Relaxed structures: Li2Te

Hydrostatic pressure was applied to Li2Te. The atoms and the lattice relaxed at each pressure.

Li2Te (Fm-3m), relaxed in PBEsol+D3(BJ) (GPAW):
{"group": "Fm-3m", "cell": {"a": 6.328}, "sites": [["Li", "8c", 0.25, 0.25, 0.25], ["Te", "4a", 0, 0, 0]]}

Li2Te (Fm-3m), relaxed in WC (SIESTA):
{"group": "Fm-3m", "cell": {"a": 6.514}, "sites": [["Li", "8c", 0.25, 0.25, 0.25], ["Te", "4a", 0, 0, 0]]}

Li2Te (Fm-3m), at 1.5 GPa, relaxed in PBEsol (ABINIT):
{"group": "Fm-3m", "cell": {"a": 6.347}, "sites": [["Li", "8c", 0.25, 0.25, 0.25], ["Te", "4a", 0, 0, 0]]}

Li2Te (Fm-3m), at 1.5 GPa, relaxed in PBEsol+D3(BJ) (GPAW):
{"group": "Fm-3m", "cell": {"a": 6.238}, "sites": [["Li", "8c", 0.25, 0.25, 0.25], ["Te", "4a", 0, 0, 0]]}

Li2Te (Fm-3m), at 1.5 GPa, relaxed in WC (SIESTA):
{"group": "Fm-3m", "cell": {"a": 6.397}, "sites": [["Li", "8c", 0.25, 0.25, 0.25], ["Te", "4a", 0, 0, 0]]}

Li2Te (Fm-3m), at 3 GPa, relaxed in PBEsol (ABINIT):
{"group": "Fm-3m", "cell": {"a": 6.259}, "sites": [["Li", "8c", 0.25, 0.25, 0.25], ["Te", "4a", 0, 0, 0]]}

Li2Te (Fm-3m), at 3 GPa, relaxed in PBEsol+D3(BJ) (GPAW):
{"group": "Fm-3m", "cell": {"a": 6.16}, "sites": [["Li", "8c", 0.25, 0.25, 0.25], ["Te", "4a", 0, 0, 0]]}

Li2Te (Fm-3m), at 3 GPa, relaxed in WC (SIESTA):
{"group": "Fm-3m", "cell": {"a": 6.299}, "sites": [["Li", "8c", 0.25, 0.25, 0.25], ["Te", "4a", 0, 0, 0]]}

Li2Te (Fm-3m), at 4.5 GPa, relaxed in PBEsol (ABINIT):
{"group": "Fm-3m", "cell": {"a": 6.183}, "sites": [["Li", "8c", 0.25, 0.25, 0.25], ["Te", "4a", 0, 0, 0]]}

Li2Te (Fm-3m), at 4.5 GPa, relaxed in PBEsol+D3(BJ) (GPAW):
{"group": "Fm-3m", "cell": {"a": 6.093}, "sites": [["Li", "8c", 0.25, 0.25, 0.25], ["Te", "4a", 0, 0, 0]]}

Li2Te (Fm-3m), at 4.5 GPa, relaxed in WC (SIESTA):
{"group": "Fm-3m", "cell": {"a": 6.222}, "sites": [["Li", "8c", 0.25, 0.25, 0.25], ["Te", "4a", 0, 0, 0]]}
